Sr2Ca2SiGe (Pmn21)

The starting structure is that of SrCaGe (Pnma), with half of the Ge replaced by Si in one ordered arrangement.

How was it computed?
We optimised the atoms and lattice with plane-wave PBEsol in GPAW, keeping the symmetry. We then ran the hybrid HSE06@PBE (GPAW) and r2SCAN+rVV10 (VASP) on the result. For comparison we relaxed it with the machine-learned potential PET-MAD-S 1.6.

Computing times, on virtual CPUs of a shared server
Method | k-points | One run
PBEsol (GPAW) | 6×3×3 | 3.7 min on 2 CPUs
r2SCAN+rVV10 (VASP) | 6×3×3 | not given
HSE06@PBE (GPAW) | 3×2×2 | 2.1 min on 4 CPUs
PET-MAD-S 1.6 | n/a | under 1 s on 1 CPU
One run is the wall time to compute the 12-atom cell from scratch, at fixed geometry with those k-points, plus any analysis of its bands, orbitals and charges, which differs between methods.

In PBEsol, the valence edge lies off the points of symmetry and was only roughly located, which at times puts the hole mass 10% or more off.

What does the calculation predict?
Property | Method and value
Band gap (eV) | PBEsol gives 0.38, HSE06@PBE gives 0.85, r2SCAN+rVV10 gives 0.65
Formation energy (eV/atom) | PBEsol gives −0.552, PET-MAD-S 1.6 gives −0.650
Volume per atom (Å³) | PBEsol gives 29.58, PET-MAD-S 1.6 gives 30.34
Bulk modulus (GPa) | PET-MAD-S 1.6 gives 36
Harmonic-mean electron mass (m_e) | PBEsol gives 0.198
Harmonic-mean hole mass (m_e) | PBEsol gives 0.46

In PBEsol the valence edge is mainly Si p and Ge p; the conduction edge is mainly Sr d and Ca d.

What is known of its stability?
At 0 K, PET-MAD-S 1.6 finds no imaginary vibration in a supercell of 48 atoms.

Where are the atoms?
{"space_group": "Pmn21 (No. 31)", "abc_angstrom": [4.901, 8.007, 9.045], "angles": [90, 90, 90], "sites": [["Si", "2a", 0, 0.0175, 0.606], ["Ca", "2a", 0, 0.8992, 0.9263], ["Ca", "2a", 0, 0.3981, 0.5741], ["Ge", "2a", 0, 0.517, 0.8942], ["Sr", "2a", 0, 0.7726, 0.32], ["Sr", "2a", 0, 0.2708, 0.1795]]}